Cubic ScLiZnAl from first principles

This crystal was derived from ScCuZnAl (F-43m) by replacing Cu by Li.

Method
r2SCAN: meta-GGA DFT (our DFT code), gave the structure
HSE06: hybrid DFT (our DFT code), relaxed for itself
PBEsol: plane-wave DFT (our DFT code), relaxed for itself

Computing times, on virtual CPUs of a shared AMD EPYC server
Method | k-points | One run
r2SCAN (our DFT code) | 11×11×11 | 27 s on 1 CPU
PBEsol (our DFT code) | 11×11×11 | 13 s on 1 CPU
SCAN (GPAW) | 11×11×11 | not given
HSE06 (our DFT code) | 9×9×9 | 34 s on 4 CPUs
One run is the wall time to compute the 4-atom cell from scratch, at fixed geometry with those k-points, plus any analysis of its bands, orbitals and charges, which differs between methods.

The plasma energy is the unscreened one, from the bands' slopes on the Fermi surface, which was sampled on a fine grid of its own, and not on the k-mesh. It is not the plasmon's energy, which is shifted by transitions between bands. Among metals that have been measured, Drude fits to optical data mostly come within 10% of such values for simple and noble metals. They are up to about 40% lower for transition metals and their compounds, and lower still for strongly correlated ones. The resistivity is only the part that phonons cause in a perfect, ordered crystal, by the Boltzmann equation with harmonic phonons and no thermal expansion. In tests, half of 74 compounds measured 1.1 to 2 times r2SCAN's value, or 1.2 to 2.1 times PBEsol's, in part from their defects. A quarter measured more, carbides often several times as much, and a few about a third less than was computed. HSE06 tends to make a metal's bands too wide and its moments too large, so a GGA is often nearer to measurement.

Structure
The crystal is cubic, F-43m (No. 216), with a = 6.351 Å. Its sites are Al 4b (0, 0, 1/2); Sc 4a (0, 0, 0); Li 4c (1/4, 1/4, 1/4); Zn 4d (1/4, 1/4, 3/4).

Stability
At 0 K, r2SCAN finds no imaginary vibration in a supercell of 256 atoms.

Properties
Property | r2SCAN | HSE06 | PBEsol
Formation energy (eV/atom) | −0.326 | −0.299 | −0.307
Volume per atom (Å³) | 16.01 | 16.25 | 15.73
Resistivity from phonons at 300 K (mean over directions), in μΩ cm | 19.2 | n/a | 19.0
Drude plasma energy (mean over directions), in eV | 4.69 | n/a | 4.56

It has no band gap in r2SCAN, and the states at the Fermi level are mainly Sc d. It has none in HSE06 either.